Trigonal PbZn3Se2Te2 from first principles

This crystal was built from PbCd3Se2Te2 (R3m; itself made from CdSe by substitution) by replacing Cd by Zn.

We optimised the atoms and lattice with plane-wave PBE in VASP, keeping the symmetry. For comparison we relaxed it with the machine-learned potential PET-OMat-S.

Computing times, on virtual CPUs of a shared server
Method | k-points | One run
PBE (VASP) | 10×10×10 | 3.2 min on 4 CPUs
PET-OMat-S | n/a | under 1 s on 1 CPU
One run is the wall time to compute the 8-atom cell from scratch, at fixed geometry with those k-points, plus any analysis of its bands, orbitals and charges, which differs between methods.

A machine-learned potential finds that this structure, once disturbed, distorts and gains at least 165 meV per atom. Spin-orbit coupling is left out of the properties listed below, though the crystal holds Pb and Te.

Property | PBE | PET-OMat-S
Band gap (eV) | 0.09 | n/a
Formation energy (eV/atom) | −0.336 | −0.339
Volume per atom (Å³) | 31.74 | 31.93

The PBE gap is so narrow that the bands may be crossed or inverted. Local-orbital PBE in the program CP2K has no result, as its relaxation didn't settle in 14 steps.

At 0 K, PET-OMat-S finds a vibration that is very soft or unstable.

Trigonal, R3m (No. 160, hexagonal axes), with a = 4.198 Å, c = 49.918 Å
Se 3a (0, 0, 0.1379), 3a (0, 0, 0.6444)
Zn 3a (0, 0, 0.9852), 3a (0, 0, 0.7387), 3a (0, 0, 0.4787)
Te 3a (0, 0, 0.3903), 3a (0, 0, 0.8780)
Pb 3a (0, 0, 0.2468)